Orthorhombic Gd2Mn3Ru from first principles

The starting structure is that of ErRu2 (P63/mmc), with Er replaced by Gd, and the Ru on one of its sites replaced by Mn.

VASP relaxed the atoms and the lattice in PBE+U, with PBE PAW potentials (Mn_pv, Ru_pv, Gd), a 520 eV cutoff, Gaussian smearing of 0.1 eV, U = 6 eV on Gd f and 5×3×3 k-points along the computed cell's own vectors. The spins are collinear and spin–orbit coupling is left out, so no moment has an orbital part. An atom's moment is the part within a sphere round it, so the atoms' moments needn't add up to the cell's. In a test, such moments on V to Ni lay typically 0.2 to 0.4 μB from measured ordered moments. In a test, a search of spin orders like the one below ended with antiparallel spins for three in four known antiferromagnets, and with parallel ones for seven in eight ferromagnets.

Computing times, on virtual CPUs of a shared Intel Xeon server
Method | k-points | Work | Runs | Total CPU time
PBE+U (VASP) | 5×3×3 | 1 cell of 24 atoms, relaxed | 13 | 52 h
A total includes any relaxation, mostly from another method's geometry, and further runs for band edges, spin states, other properties or references, whose cells and meshes can differ.

The PBE+U formation energy is against the pure elements, each relaxed by the same method, and has no fitted corrections. In a test on known compounds, such values lay typically 0.05 eV per atom from measured enthalpies, and over 0.18 in one case of ten. It doesn't show whether the crystal is stable against other compounds.

The crystal is orthorhombic (Ama2). Its 24-atom cell in POSCAR format:
Gd2Mn3Ru
1.0
-5.1566 0 0
0 0 -8.9178
0 -9.4124 0
Mn Ru Gd
12 4 8
Direct
0.9912 0.25 0.8382
0.2597 0.25 0.5817
0.7597 0.75 0.9183
0.4912 0.75 0.6618
0.7551 0.25 0.5888
0.2551 0.75 0.9112
0.4912 0.25 0.3382
0.7597 0.25 0.0817
0.2597 0.75 0.4183
0.9912 0.75 0.1618
0.2551 0.25 0.0888
0.7551 0.75 0.4112
0.0052 0 0
0.0052 0.5 0
0.5052 0 0.5
0.5052 0.5 0.5
0.9944 0.5626 0.6634
0.4944 0.4374 0.8366
0.4944 0.0626 0.8366
0.9944 0.9374 0.6634
0.4944 0.5626 0.1634
0.9944 0.4374 0.3366
0.9944 0.0626 0.3366
0.4944 0.9374 0.1634

Spin moments in μB, in the same order of atoms:
PBE+U: 2.94 2.89 2.89 2.94 −2.91 −2.91 −2.95 −2.89 −2.89 −2.95 2.91 2.91 0.00 0.00 0.00 0.00 −6.98 −6.98 −6.98 −6.98 6.98 6.98 6.98 6.98

Property | Method and value
Net spin moment of the 24-atom cell | PBE+U gives 0.00 μB
Formation energy | PBE+U gives −0.015 eV/atom
Volume | PBE+U gives 18.03 Å³ per atom

In PBE+U the state given has antiparallel spins that cancel, and no gap or one of under 0.1 eV. Its spins started with sizes of 4 μB on Mn and 7 μB on Gd. The cell was doubled to hold this order. The crystal was first relaxed from a start with the spin of Gd opposed to those of the 3d metals, and two other patterns of signs were then tried at that geometry. The lower lay 31 meV per atom of Gd or Mn below the first state, so it was relaxed in its turn and is the one given. The first had antiparallel spins that don't cancel, with a net moment of 29.45 μB for this cell. An order that wasn't tried may lie lower. The relaxation kept the symmetry of the atoms and their starting spins. Any distortions of under 0.02 Å were then averaged out. The crystal started in the space group P63/mmc and ended in Ama2. That change may belong to this one state at 0 K, and need not be seen in a sample.